Relaxed structures: Fe4Ta2O9

Biaxial strain was applied to Fe4Ta2O9 in the (0001) plane. Positive strain is tensile. The atoms and the rest of the lattice relaxed, so that the only stress is the imposed one.

Fe4Ta2O9 (P-3c1), spin-polarized, relaxed in PBE (VASP):
{"group": "P-3c1", "cell": {"a": 5.212, "c": 14.344}, "sites": [["Fe", "4d", "1/3", "2/3", 0.008], ["Fe", "4d", "1/3", "2/3", 0.3125], ["O", "6f", 0, 0.2896, 0.75], ["O", "12g", 0.0169, 0.3378, 0.4159], ["Ta", "4c", 0, 0, 0.1442]]}

Fe4Ta2O9 (P-3c1), -1.5% biaxial strain in the (0001) plane, spin-polarized, relaxed in PBE (VASP):
{"group": "P-3c1", "cell": {"a": 5.133, "c": 14.567}, "sites": [["Fe", "4d", "1/3", "2/3", 0.0082], ["Fe", "4d", "1/3", "2/3", 0.3133], ["O", "6f", 0, 0.2919, 0.75], ["O", "12g", 0.017, 0.3399, 0.4155], ["Ta", "4c", 0, 0, 0.1454]]}

Fe4Ta2O9 (P-3c1), -0.75% biaxial strain in the (0001) plane, spin-polarized, relaxed in PBE (VASP):
{"group": "P-3c1", "cell": {"a": 5.172, "c": 14.456}, "sites": [["Fe", "4d", "1/3", "2/3", 0.0082], ["Fe", "4d", "1/3", "2/3", 0.3129], ["O", "6f", 0, 0.2907, 0.75], ["O", "12g", 0.0171, 0.3389, 0.4157], ["Ta", "4c", 0, 0, 0.1448]]}

Fe4Ta2O9 (P-3c1), +0.75% biaxial strain in the (0001) plane, spin-polarized, relaxed in PBE (VASP):
{"group": "P-3c1", "cell": {"a": 5.251, "c": 14.234}, "sites": [["Fe", "4d", "1/3", "2/3", 0.0076], ["Fe", "4d", "1/3", "2/3", 0.3123], ["O", "6f", 0, 0.2886, 0.75], ["O", "12g", 0.0167, 0.3365, 0.4162], ["Ta", "4c", 0, 0, 0.1436]]}

Fe4Ta2O9 (P-3c1), +1.5% biaxial strain in the (0001) plane, spin-polarized, relaxed in PBE (VASP):
{"group": "P-3c1", "cell": {"a": 5.29, "c": 14.127}, "sites": [["Fe", "4d", "1/3", "2/3", 0.0072], ["Fe", "4d", "1/3", "2/3", 0.3121], ["O", "6f", 0, 0.2876, 0.75], ["O", "12g", 0.0164, 0.3353, 0.4165], ["Ta", "4c", 0, 0, 0.143]]}

Fe4Ta2O9 (P-3c1), +1.5% biaxial strain in the (0001) plane, other dimensions held, spin-polarized, relaxed in PBE (VASP):
{"group": "P-3c1", "cell": {"a": 5.29, "c": 14.344}, "sites": [["Fe", "4d", "1/3", "2/3", 0.0068], ["Fe", "4d", "1/3", "2/3", 0.3119], ["O", "6f", 0, 0.2873, 0.75], ["O", "12g", 0.0179, 0.335, 0.416], ["Ta", "4c", 0, 0, 0.1437]]}
